Relaxed structures: Hf2Zr2N3

In strained Hf2Zr2N3, one N atom in 12 (next to 3 Hf and 3 Zr) was replaced by C or O. All runs used one cell of 28 atoms, in which the atoms and the lattice normal to the strained plane relaxed.

C substituting for N (next to 3 Hf and 3 Zr) in Hf2Zr2N3 (R3m), under -0.8% of biaxial strain in the (0001) plane (on the ordered crystal's own axes), 1 in 12, relaxed in PBE:
{"group": "R3m", "cell": {"a": 6.389, "c": 32.173}, "sites": [["C", "3a", 0, 0, 0.4145], ["Hf", "3a", 0, 0, 0.2914], ["Hf", "3a", 0, 0, 0.706], ["Hf", "9b", 0.0004, 0.5002, 0.2916], ["Hf", "9b", 0.1677, 0.3354, 0.0402], ["N", "3a", 0, 0, 0.5026], ["N", "3a", 0, 0, 0], ["N", "9b", 0.0006, 0.5003, 0.4138], ["N", "9b", 0.1671, 0.3341, 0.3339], ["N", "9b", 0.1679, 0.3358, 0.8353], ["Zr", "3a", 0, 0, 0.1257], ["Zr", "3a", 0, 0, 0.8744], ["Zr", "9b", 0.0001, 0.5, 0.1253], ["Zr", "9b", 0.0003, 0.5001, 0.8751]]}

O substituting for N (next to 3 Hf and 3 Zr) in Hf2Zr2N3 (R3m), under -0.8% of biaxial strain in the (0001) plane (on the ordered crystal's own axes), 1 in 12, relaxed in PBE:
{"group": "R3m", "cell": {"a": 6.389, "c": 32.13}, "sites": [["Hf", "3a", 0, 0, 0.2916], ["Hf", "3a", 0, 0, 0.7067], ["Hf", "9b", 0.0009, 0.5005, 0.2917], ["Hf", "9b", 0.0069, 0.5035, 0.7053], ["N", "3a", 0, 0, 0.0004], ["N", "3a", 0, 0, 0.501], ["N", "9b", 0.0006, 0.5003, 0.001], ["N", "9b", 0.0018, 0.5009, 0.5021], ["N", "9b", 0.1669, 0.3339, 0.7469], ["O", "3a", 0, 0, 0.4129], ["Zr", "3a", 0, 0, 0.1254], ["Zr", "3a", 0, 0, 0.8762], ["Zr", "9b", 0.167, 0.334, 0.2084], ["Zr", "9b", 0.169, 0.3379, 0.4598]]}
